Relaxed structures: BaAlBO3F2

One point defect at a time was put into BaAlBO3F2: F vacancy; Al-on-Ba antisite. The perfect cell has 48 atoms. Its lattice was held, and the atoms relaxed.

A neutral F vacancy in BaAlBO3F2 (P63/m), 48-atom cell, spin-polarized, relaxed in HSE06:
{"group": "P3", "cell": {"a": 8.468, "c": 9.481}, "sites": [["Al", "1a", 0, 0, 0.7491], ["Al", "1b", "1/3", "2/3", 0.7503], ["Al", "1c", "2/3", "1/3", 0.7491], ["Al", "3d", 0.3339, "1/3", 0.2496], ["B", "1a", 0, 0, 0.2501], ["B", "1b", "1/3", "2/3", 0.2498], ["B", "1c", "2/3", "1/3", 0.2481], ["B", "3d", 0.333, 0.333, 0.7507], ["Ba", "3d", 0.001, 0.3334, 0.4991], ["Ba", "3d", 0.3334, 0.0002, 0.9998], ["F", "1a", 0, 0, 0.5552], ["F", "1a", 0, 0, 0.9427], ["F", "1b", "1/3", "2/3", 0.5564], ["F", "1b", "1/3", "2/3", 0.9437], ["F", "1c", "2/3", "1/3", 0.5569], ["F", "3d", 0.3345, 0.3336, 0.4435], ["F", "3d", 0.3345, 0.3334, 0.0561], ["O", "3d", 0.0915, 0.1867, 0.2501], ["O", "3d", 0.1466, 0.5709, 0.2499], ["O", "3d", 0.1866, 0.7623, 0.75], ["O", "3d", 0.2423, 0.1465, 0.7488], ["O", "3d", 0.4798, 0.2366, 0.2497], ["O", "3d", 0.5201, 0.429, 0.753]]}

A neutral F vacancy in BaAlBO3F2 (P63/m), 48-atom cell, spin-polarized, relaxed in PBEsol:
{"group": "P3", "cell": {"a": 8.437, "c": 9.302}, "sites": [["Al", "1a", 0, 0, 0.7492], ["Al", "1b", "1/3", "2/3", 0.7503], ["Al", "1c", "2/3", "1/3", 0.7498], ["Al", "3d", 0.3343, 0.3333, 0.2496], ["B", "1a", 0, 0, 0.25], ["B", "1b", "1/3", "2/3", 0.2498], ["B", "1c", "2/3", "1/3", 0.2472], ["B", "3d", 0.0001, 0.667, 0.7508], ["Ba", "3d", 0.0009, 0.3334, 0.4996], ["Ba", "3d", 0.0009, 0.3331, 0.0001], ["F", "1a", 0, 0, 0.5513], ["F", "1a", 0, 0, 0.9471], ["F", "1b", "1/3", "2/3", 0.5524], ["F", "1b", "1/3", "2/3", 0.9479], ["F", "1c", "2/3", "1/3", 0.5535], ["F", "3d", 0.3348, 0.3335, 0.4476], ["F", "3d", 0.3355, 0.3335, 0.052], ["O", "3d", 0.0894, 0.1884, 0.2499], ["O", "3d", 0.145, 0.5669, 0.2499], ["O", "3d", 0.1884, 0.7668, 0.7501], ["O", "3d", 0.2448, 0.145, 0.7491], ["O", "3d", 0.4782, 0.2318, 0.2495], ["O", "3d", 0.5217, 0.4336, 0.7531]]}

A neutral F vacancy in BaAlBO3F2 (P63/m), 48-atom cell, spin-polarized, relaxed in r2SCAN:
{"group": "P3", "cell": {"a": 8.461, "c": 9.377}, "sites": [["Al", "1a", 0, 0, 0.7493], ["Al", "1b", "1/3", "2/3", 0.7503], ["Al", "1c", "2/3", "1/3", 0.7491], ["Al", "3d", 0.3338, 0.3333, 0.2498], ["B", "1a", 0, 0, 0.2501], ["B", "1b", "1/3", "2/3", 0.2499], ["B", "1c", "2/3", "1/3", 0.2484], ["B", "3d", 0.0002, 0.6671, 0.7505], ["Ba", "3d", 0.0002, 0.3331, 0.9998], ["Ba", "3d", 0.0008, 0.3334, 0.4995], ["F", "1a", 0, 0, 0.553], ["F", "1a", 0, 0, 0.9454], ["F", "1b", "1/3", "2/3", 0.554], ["F", "1b", "1/3", "2/3", 0.9462], ["F", "1c", "2/3", "1/3", 0.5544], ["F", "3d", 0.3342, 0.3335, 0.4461], ["F", "3d", 0.3344, 0.3334, 0.0538], ["O", "3d", 0.0911, 0.1873, 0.2501], ["O", "3d", 0.1461, 0.5701, 0.25], ["O", "3d", 0.1874, 0.7635, 0.7501], ["O", "3d", 0.2426, 0.1461, 0.7491], ["O", "3d", 0.4793, 0.2358, 0.2499], ["O", "3d", 0.5205, 0.4303, 0.7521]]}

A neutral Al-on-Ba antisite in BaAlBO3F2 (P63/m), 48-atom cell, spin-polarized, relaxed in HSE06:
48
Lattice="0 -8.4684 0 -7.3339 4.2342 0 0 0 -9.4809" pbc="T T T"
Ba -2.322 -4.258 -9.446
Ba -4.855 -0.052 -9.424
F -5.158 2.868 -9.037
F -2.607 -1.559 -8.918
F -7.31 -1.26 -8.944
O -3.235 -5.861 -7.279
B -2.49 -7.018 -7.162
O -0.719 -3.99 -7.081
B -0.029 -2.807 -7.062
O -5.527 -1.633 -7.147
Al -7.306 -1.394 -7.145
Al -2.454 -1.407 -7.128
O -3.144 0.247 -7.149
O -5.985 1.399 -7.057
O -1.146 -6.94 -7.007
O -5.594 -3.995 -7.011
O -3.51 -2.868 -7.005
B -4.875 -2.836 -7.05
O -0.697 -1.631 -7.014
Al -4.958 2.84 -6.989
F -7.222 -1.324 -5.276
F -2.482 -1.328 -5.252
F -4.832 -5.666 -5.206
Ba -0.151 -8.363 -4.838
Ba -2.378 -4.214 -4.775
Ba -4.858 -0.01 -4.757
F -4.728 -2.763 -4.264
F -2.398 -6.964 -4.217
F -7.203 1.597 -4.071
O -6.649 -2.523 -2.621
O -4.121 -4.489 -2.515
Al -4.929 -2.884 -2.487
O -4.283 1.604 -2.522
B -4.824 -5.639 -2.425
B -0.011 -5.61 -2.383
O -1.895 -0.247 -2.425
Al -2.468 1.424 -2.358
O -1.375 -5.627 -2.316
O -1.761 -2.609 -2.295
B -2.495 -1.448 -2.254
O -6.681 -0.175 -2.251
Al -7.33 1.475 -2.29
O -3.866 -1.54 -2.085
O -6.2 2.95 -2.105
F -5.331 -3.35 -0.634
F -2.717 1.533 -0.581
F -7.279 1.615 -0.435
Al -6.506 3.694 -0.401

A neutral Al-on-Ba antisite in BaAlBO3F2 (P63/m), 48-atom cell, spin-polarized, relaxed in PBEsol:
48
Lattice="0 -8.4365 0 -7.3062 4.2183 0 0 0 -9.3016" pbc="T T T"
Ba -2.342 -4.238 -9.268
Ba -4.841 -0.036 -9.258
F -5.095 2.841 -8.878
F -2.62 -1.54 -8.8
F -7.28 -1.228 -8.824
O -3.195 -5.813 -7.097
B -2.474 -6.995 -7.016
O -5.488 -1.609 -7.019
Al -7.278 -1.389 -7.019
Al -2.449 -1.404 -7.001
O -3.162 0.248 -7
O -1.118 -6.955 -6.897
O -5.608 -3.983 -6.89
O -0.752 -3.973 -6.95
O -3.487 -2.892 -6.892
B -4.859 -2.832 -6.927
B -0.033 -2.8 -6.935
O -0.677 -1.599 -6.909
O -5.954 1.358 -6.926
Al -4.939 2.82 -6.849
F -7.201 -1.325 -5.148
F -2.472 -1.348 -5.123
F -4.838 2.787 -5.055
Ba -0.14 -8.34 -4.736
Ba -2.372 -4.211 -4.681
Ba -4.843 -0.029 -4.655
F -2.396 -6.949 -4.163
F -4.742 -2.794 -4.223
F -7.2 1.576 -4.055
O -6.643 -2.527 -2.552
B -4.796 -5.618 -2.378
O -4.061 -4.476 -2.44
Al -4.913 -2.88 -2.43
O -1.832 -0.251 -2.364
O -4.272 1.574 -2.443
Al -2.445 -7.019 -2.299
O -1.383 -5.569 -2.271
B -0.012 -5.576 -2.329
Al 0 -2.735 -2.266
O -1.777 -2.628 -2.259
B -2.481 -1.441 -2.224
O -6.628 -0.161 -2.207
O -3.865 -1.491 -2.094
O -6.186 2.974 -2.109
F -5.281 -3.308 -0.577
F -2.679 1.523 -0.512
F -7.254 1.67 -0.402
Al -6.506 3.686 -0.357

A neutral Al-on-Ba antisite in BaAlBO3F2 (P63/m), 48-atom cell, spin-polarized, relaxed in r2SCAN:
48
Lattice="0 -8.4609 0 -7.3273 4.2304 0 0 0 -9.3773" pbc="T T T"
Ba -2.351 -4.245 -9.346
Ba -4.859 -0.038 -9.331
F -5.126 2.857 -8.951
F -2.611 -1.538 -8.854
F -7.307 -1.249 -8.88
O -3.224 -5.851 -7.166
B -2.484 -7.017 -7.075
O -5.523 -1.629 -7.074
Al -7.303 -1.397 -7.079
Al -2.451 -1.406 -7.057
O -3.15 0.242 -7.054
O -1.135 -6.951 -6.95
O -5.597 -3.998 -6.954
O -0.725 -3.99 -7.009
B -4.872 -2.836 -6.988
B -0.029 -2.808 -6.993
O -0.692 -1.624 -6.958
O -5.975 1.388 -6.984
O -3.504 -2.873 -6.95
Al -4.952 2.832 -6.902
F -2.475 -1.356 -5.175
F -7.226 -1.334 -5.202
F -4.853 -5.654 -5.115
Ba -0.134 -8.363 -4.771
Ba -2.367 -4.217 -4.719
Ba -4.855 -0.026 -4.693
F -2.417 -6.968 -4.186
F -4.759 -2.797 -4.245
F -7.2 1.586 -4.058
O -6.645 -2.518 -2.568
O -4.097 -4.484 -2.47
Al -4.926 -2.886 -2.457
O -4.281 1.597 -2.464
B -4.815 -5.63 -2.392
O -1.872 -0.244 -2.39
Al -2.461 -7.038 -2.322
O -1.381 -5.611 -2.297
B -0.014 -5.596 -2.347
O -1.761 -2.612 -2.276
Al -7.322 1.487 -2.271
B -2.488 -1.444 -2.241
O -6.673 -0.162 -2.221
O -3.866 -1.524 -2.103
O -6.2 2.97 -2.101
F -5.302 -3.332 -0.599
F -2.69 1.528 -0.539
F -7.269 1.65 -0.413
Al -6.506 3.697 -0.371
